Relaxed structures: KO3Cl

In KO3Cl, every K atom was replaced by Na or Rb. Each began in the structure of KO3Cl, and the atoms and the lattice relaxed within its symmetry.

KO3Cl (P21/m), relaxed in PBEsol (VASP):
{"group": "P2_1/m", "cell": {"a": 4.626, "b": 5.597, "c": 7.047, "beta": 109.03}, "sites": [["Cl", "2e", 0.0494, 0.75, 0.175], ["K", "2e", 0.3554, 0.75, 0.7057], ["O", "2e", 0.2925, 0.25, 0.8878], ["O", "4f", 0.1563, 0.5352, 0.3064]]}

KO3Cl (P21/m), relaxed in LAK (VASP):
{"group": "P2_1/m", "cell": {"a": 4.568, "b": 5.513, "c": 6.73, "beta": 107.18}, "sites": [["Cl", "2e", 0.0541, 0.75, 0.1709], ["K", "2e", 0.3493, 0.75, 0.7096], ["O", "2e", 0.2868, 0.25, 0.8811], ["O", "4f", 0.1644, 0.5329, 0.3037]]}

RbO3Cl (P21/m), held on the lattice of KO3Cl, relaxed in PBEsol (VASP):
{"group": "P2_1/m", "cell": {"a": 4.626, "b": 5.597, "c": 7.047, "beta": 109.03}, "sites": [["Cl", "2e", 0.0548, 0.75, 0.1663], ["O", "2e", 0.2849, 0.25, 0.8814], ["O", "4f", 0.1726, 0.5362, 0.2955], ["Rb", "2e", 0.3349, 0.75, 0.7067]]}
